Crystal record: Fe11Pt4Ni (Pmmm)

The starting structure is that of Fe3Pt (Pm-3m), with 1/12 of the Fe replaced by Ni in one ordered arrangement.

Structure relaxed by PBEsol in the program VASP. Relaxed separately: the machine-learned potential PET-OMat-S.

Computing times, on virtual CPUs of a shared server
Method | k-points | One run
PBEsol (VASP) | 8×8×2 | 6.9 min on 16 CPUs
PET-OMat-S | n/a | under 1 s on 1 CPU
One run is the wall time to compute the 16-atom cell from scratch, at fixed geometry with those k-points, plus any analysis of its bands, orbitals and charges, which differs between methods.

The density of states is a broadened average over interpolated bands, and can be 20% or more from the value at the Fermi level itself. The spins were started parallel, and another order may lie lower. The k-mesh alone can make changes of about 3% in the density of states, so its trend here is hardly resolved.

Formation energy (eV/atom): PBEsol gives −0.066, PET-OMat-S gives −0.103
Spin moment per atom (μB): PBEsol gives 1.91
Volume per atom (Å³): PBEsol gives 12.31, PET-OMat-S gives 12.94
Bulk modulus (GPa): PET-OMat-S gives 138
Density of states within 0.4 eV of E_F (states/eV per atom): PBEsol gives 1.10

It has no band gap in PBEsol, and the states at the Fermi level are mainly Fe d.

At 0 K, PET-OMat-S finds it unstable, with imaginary vibration in a supercell of 64 atoms (down to 59i cm⁻¹).

The crystal is orthorhombic (Pmmm). Its primitive cell in POSCAR format:
Fe11Pt4Ni
1.0
0 3.6413 0
0 0 3.6709
14.7395 0 0
Fe Ni Pt
11 1 4
Direct
0 0.5 0.7492
0.5 0 0.75
0.5 0.5 0.8766
0 0.5 0.5
0.5 0.5 0.6217
0 0.5 0.2508
0.5 0 0.25
0.5 0.5 0.3783
0 0.5 0
0.5 0 0
0.5 0.5 0.1234
0.5 0 0.5
0 0 0.8747
0 0 0.6231
0 0 0.3769
0 0 0.1253